Crystal record: PbAg2SiSTe3 (Cm)

This crystal was modelled from BaAg2SiSTe3 (Cm) by replacing Ba by Pb.

The geometry is from HSE06 (our DFT code, 420 eV cutoff) under symmetry constraints. Values from r2SCAN (our DFT code) and the hybrid r2SCANh+SOC (our DFT code) follow a separate relaxation.

Computing times, on virtual CPUs of a shared AMD EPYC server
Method | k-points | One run
HSE06 (our DFT code) | 3×3×3 | 83 s on 1 CPU
r2SCAN (our DFT code) | 5×5×5 | 1.7 min on 1 CPU
r2SCAN+rVV10 (our DFT code) | 5×5×5 | 52 s on 1 CPU
r2SCANh+SOC (our DFT code) | 3×3×3 | 2.6 min on 8 CPUs
One run is the wall time to compute the 8-atom cell from scratch, at fixed geometry with those k-points, plus any analysis of its bands, orbitals and charges, which differs between methods. Semilocal runs correct the energies, forces and stresses of HSE06 (our DFT code) and r2SCANh+SOC (our DFT code) for a coarse k-mesh, and a single run's time leaves them out.

The r2SCANh+SOC k-mesh misses a band edge, which was reached by a step of 0.58 eV along the r2SCAN bands. The formation energy's elemental references include the S8 molecule. r2SCANh is a global hybrid on r2SCAN. The HSE06 k-mesh is coarse, which can put its gap about 0.05 eV off.

Monoclinic, Cm (No. 8), with a = 9.428 Å, b = 10.104 Å, c = 6.888 Å, β = 132.9°
Si 2a (0.992, 0, 0.432)
S 2a (0.914, 0, 0.061)
Ag 4b (0.010, 0.2320, 0.013)
Te 2a (0.355, 0, 0.822), 4b (0.371, 0.2989, 0.496)
Pb 2a (0.531, 0, 0.566)

Si has 1 S at 2.13 and 3 Te at 2.51 to 2.53 Å; Ag has 1 S at 2.61 and 3 Te at 2.77 to 2.93 Å.

At 0 K, HSE06 finds no imaginary vibration at the zone centre, though PBEsol in our DFT code finds a vibration that is very soft or unstable.

Property | HSE06 | r2SCAN | r2SCANh+SOC
Band gap (eV) | 1.46 | 1.01 | 1.14
Formation energy (eV/atom) | −0.277 | −0.254 | n/a
Volume per atom (Å³) | 30.03 | 29.65 | 29.76
Harmonic-mean electron mass (m_e) | n/a | 0.529 | n/a
Harmonic-mean hole mass (m_e) | n/a | 0.44 | n/a

In HSE06 the gap is indirect. Local-orbital LDA in the program SIESTA disagrees on the band gap, giving 0.45 eV. PBEsol in our DFT code disagrees on the band gap, giving 0.63 eV.